Relaxed structures: Ge3Si

In Ge3Si, every Si atom was replaced by C or Sn. Each began in the structure of Ge3Si, and the atoms and the lattice relaxed within its symmetry.

Ge3Si (P-4m2), relaxed in LDA (GPAW):
{"group": "P-4m2", "cell": {"a": 3.939, "c": 5.567}, "sites": [["Ge", "1b", 0.5, 0.5, 0], ["Ge", "2g", 0, 0.5, 0.2554], ["Si", "1d", 0, 0, 0.5]]}

Ge3C (P-4m2), relaxed in LDA (GPAW):
{"group": "P-4m2", "cell": {"a": 3.567, "c": 5.185}, "sites": [["C", "1d", 0, 0, 0.5], ["Ge", "1b", 0.5, 0.5, 0], ["Ge", "2g", 0, 0.5, 0.2946]]}
